Trigonal PdReTe4 from first principles

PdReTe4 was built from PtMoSe4 (P-3m1; itself made from PtSe2 by substitution) by replacing Se by Te, then replacing Pt by Pd, then replacing Mo by Re.

Structure relaxed by rev-vdW-DF2 in the program Quantum ESPRESSO.

Computing times, on virtual CPUs of a shared server
Method | k-points | One run
rev-vdW-DF2 (Quantum ESPRESSO) | 12×12×3 | 3.6 min on 8 CPUs
r2SCAN (VASP) | 12×12×3 | not given
One run is the wall time to compute the 6-atom cell from scratch, at fixed geometry with those k-points, plus any analysis of its bands, orbitals and charges, which differs between methods.

A machine-learned potential finds that this structure, once disturbed, distorts and gains at least 122 meV per atom. The density of states is a broadened average over interpolated bands, and can be 20% or more from the value at the Fermi level itself.

The crystal is trigonal, P-3m1 (No. 164), with a = 3.954 Å, c = 11.256 Å. Its sites are Te 2d (2/3, 1/3, 0.3719), 2d (1/3, 2/3, 0.1324); Re 1a (0, 0, 0); Pd 1b (0, 0, 1/2).

Property | rev-vdW-DF2
Formation energy (eV/atom) | 0.077
Volume per atom (Å³) | 25.40
Density of states at E_F (states/eV per atom) | 0.92

It has no band gap in rev-vdW-DF2, and the states at the Fermi level are mainly Re d and Te p.

In rev-vdW-DF2 it is unstable against its elements.